Relaxed structures: LiSc2BiO6

The Sc and Bi atoms of LiSc2BiO6 were arranged in different patterns on the sites that they share. All patterns used one cell of 20 atoms with 6 of these sites, and the atoms and the lattice relaxed.

LiSc2BiO6 (R3), R3 order with 100% unlike pairs, relaxed in HSE06:
{"group": "R3", "cell": {"a": 5.36, "c": 14.565}, "sites": [["Bi", "3a", 0, 0, 0.5185], ["Li", "3a", 0, 0, 0.9924], ["O", "9b", 0.0204, 0.352, 0.79], ["O", "9b", 0.0504, 0.6856, 0.2844], ["Sc", "3a", 0, 0, 0.2216], ["Sc", "3a", 0, 0, 0.7223]]}

LiSc2BiO6 (R3), R3 order with 100% unlike pairs, relaxed in PBEsol:
{"group": "R3", "cell": {"a": 5.365, "c": 14.474}, "sites": [["Bi", "3a", 0, 0, 0.4835], ["Li", "3a", 0, 0, 0.0003], ["O", "9b", 0.0048, 0.3095, 0.879], ["O", "9b", 0.0194, 0.716, 0.3817], ["Sc", "3a", 0, 0, 0.2783], ["Sc", "3a", 0, 0, 0.7772]]}

LiSc2BiO6 (R3), R3 order with 100% unlike pairs, relaxed in r2SCAN:
{"group": "R3", "cell": {"a": 5.374, "c": 14.534}, "sites": [["Bi", "3a", 0, 0, 0.5172], ["Li", "3a", 0, 0, 0.9982], ["O", "9b", 0.025, 0.3555, 0.7883], ["O", "9b", 0.0489, 0.6847, 0.2845], ["Sc", "3a", 0, 0, 0.2224], ["Sc", "3a", 0, 0, 0.7219]]}

LiSc2BiO6 (R3), R3 order with 100% unlike pairs, relaxed in r2SCAN+D3(BJ):
{"group": "R3", "cell": {"a": 5.354, "c": 14.453}, "sites": [["Bi", "3a", 0, 0, 0.5168], ["Li", "3a", 0, 0, 0.9999], ["O", "9b", 0.0262, 0.3573, 0.7877], ["O", "9b", 0.047, 0.6825, 0.2846], ["Sc", "3a", 0, 0, 0.2229], ["Sc", "3a", 0, 0, 0.7219]]}

LiSc2BiO6 (R3), R3 order with 75% unlike pairs, relaxed in HSE06:
{"group": "R3", "cell": {"a": 5.355, "c": 14.373}, "sites": [["Bi", "3a", 0, 0, 0.782], ["Li", "3a", 0, 0, 0.002], ["O", "9b", 0.0079, 0.3118, 0.876], ["O", "9b", 0.0212, 0.7174, 0.3818], ["Sc", "3a", 0, 0, 0.2774], ["Sc", "3a", 0, 0, 0.4871]]}

LiSc2BiO6 (R3), R3 order with 75% unlike pairs, relaxed in PBEsol:
{"group": "R3", "cell": {"a": 5.365, "c": 14.317}, "sites": [["Bi", "3a", 0, 0, 0.7806], ["Li", "3a", 0, 0, 0.9983], ["O", "9b", 0.0055, 0.3109, 0.8777], ["O", "9b", 0.015, 0.7173, 0.3815], ["Sc", "3a", 0, 0, 0.2769], ["Sc", "3a", 0, 0, 0.4882]]}

LiSc2BiO6 (R3), R3 order with 75% unlike pairs, relaxed in r2SCAN:
{"group": "R3", "cell": {"a": 5.371, "c": 14.369}, "sites": [["Bi", "3a", 0, 0, 0.7811], ["Li", "3a", 0, 0, 0.999], ["O", "9b", 0.0063, 0.3108, 0.8771], ["O", "9b", 0.0169, 0.7161, 0.3817], ["Sc", "3a", 0, 0, 0.2773], ["Sc", "3a", 0, 0, 0.4879]]}

LiSc2BiO6 (R3), R3 order with 75% unlike pairs, relaxed in r2SCAN+D3(BJ):
{"group": "R3", "cell": {"a": 5.353, "c": 14.294}, "sites": [["Bi", "3a", 0, 0, 0.7807], ["Li", "3a", 0, 0, 0.9978], ["O", "9b", 0.0057, 0.3097, 0.8776], ["O", "9b", 0.0149, 0.7143, 0.3816], ["Sc", "3a", 0, 0, 0.2772], ["Sc", "3a", 0, 0, 0.4883]]}

LiSc2BiO6 (R3), R3 order with 25% unlike pairs, relaxed in HSE06:
{"group": "R3", "cell": {"a": 5.343, "c": 14.37}, "sites": [["Bi", "3a", 0, 0, 0.7192], ["Li", "3a", 0, 0, 0.9923], ["O", "9b", 0.0259, 0.3467, 0.7912], ["O", "9b", 0.0492, 0.684, 0.2862], ["Sc", "3a", 0, 0, 0.2218], ["Sc", "3a", 0, 0, 0.5128]]}

LiSc2BiO6 (R3), R3 order with 25% unlike pairs, relaxed in PBEsol:
{"group": "R3", "cell": {"a": 5.347, "c": 14.36}, "sites": [["Bi", "3a", 0, 0, 0.2805], ["Li", "3a", 0, 0, 0.0025], ["O", "9b", 0.0068, 0.3119, 0.8763], ["O", "9b", 0.0144, 0.7124, 0.3817], ["Sc", "3a", 0, 0, 0.4875], ["Sc", "3a", 0, 0, 0.7773]]}

LiSc2BiO6 (R3), R3 order with 25% unlike pairs, relaxed in r2SCAN:
{"group": "R3", "cell": {"a": 5.355, "c": 14.399}, "sites": [["Bi", "3a", 0, 0, 0.7192], ["Li", "3a", 0, 0, 0.9969], ["O", "9b", 0.0273, 0.3516, 0.7903], ["O", "9b", 0.0464, 0.6816, 0.2855], ["Sc", "3a", 0, 0, 0.2224], ["Sc", "3a", 0, 0, 0.5124]]}

LiSc2BiO6 (R3), R3 order with 25% unlike pairs, relaxed in r2SCAN+D3(BJ):
{"group": "R3", "cell": {"a": 5.335, "c": 14.335}, "sites": [["Bi", "3a", 0, 0, 0.7191], ["Li", "3a", 0, 0, 0.9988], ["O", "9b", 0.0282, 0.3533, 0.7898], ["O", "9b", 0.0446, 0.6796, 0.2854], ["Sc", "3a", 0, 0, 0.2227], ["Sc", "3a", 0, 0, 0.5121]]}

LiSc2BiO6 (R3), R3 order with 12% unlike pairs, relaxed in PBEsol:
{"group": "R3", "cell": {"a": 5.384, "c": 29.193}, "sites": [["Bi", "3a", 0, 0, 0.3886], ["Bi", "3a", 0, 0, 0.7421], ["Li", "3a", 0, 0, 0.5158], ["Li", "3a", 0, 0, 0.9832], ["O", "9b", 0.026, 0.6702, 0.6061], ["O", "9b", 0.0306, 0.6716, 0.1043], ["O", "9b", 0.0475, 0.3692, 0.3574], ["O", "9b", 0.0509, 0.3631, 0.8581], ["Sc", "3a", 0, 0, 0.1498], ["Sc", "3a", 0, 0, 0.2451], ["Sc", "3a", 0, 0, 0.6302], ["Sc", "3a", 0, 0, 0.8894]]}

LiSc2BiO6 (R3), R3 order with 12% unlike pairs, relaxed in r2SCAN:
{"group": "R3", "cell": {"a": 5.392, "c": 29.368}, "sites": [["Bi", "3a", 0, 0, 0.3891], ["Bi", "3a", 0, 0, 0.7418], ["Li", "3a", 0, 0, 0.5166], ["Li", "3a", 0, 0, 0.9824], ["O", "9b", 0.0258, 0.6702, 0.6062], ["O", "9b", 0.0284, 0.6705, 0.1036], ["O", "9b", 0.049, 0.367, 0.358], ["O", "9b", 0.0493, 0.3629, 0.858], ["Sc", "3a", 0, 0, 0.1499], ["Sc", "3a", 0, 0, 0.245], ["Sc", "3a", 0, 0, 0.6304], ["Sc", "3a", 0, 0, 0.8892]]}

LiSc2BiO6 (R3), R3 order with 12% unlike pairs, relaxed in r2SCAN+D3(BJ):
{"group": "R3", "cell": {"a": 5.374, "c": 29.117}, "sites": [["Bi", "3a", 0, 0, 0.2576], ["Bi", "3a", 0, 0, 0.6117], ["Li", "3a", 0, 0, 0.0169], ["Li", "3a", 0, 0, 0.4847], ["O", "9b", 0.0018, 0.6923, 0.0601], ["O", "9b", 0.0049, 0.6972, 0.5629], ["O", "9b", 0.0113, 0.2979, 0.3087], ["O", "9b", 0.0186, 0.3043, 0.8089], ["Sc", "3a", 0, 0, 0.1107], ["Sc", "3a", 0, 0, 0.3696], ["Sc", "3a", 0, 0, 0.7549], ["Sc", "3a", 0, 0, 0.8505]]}
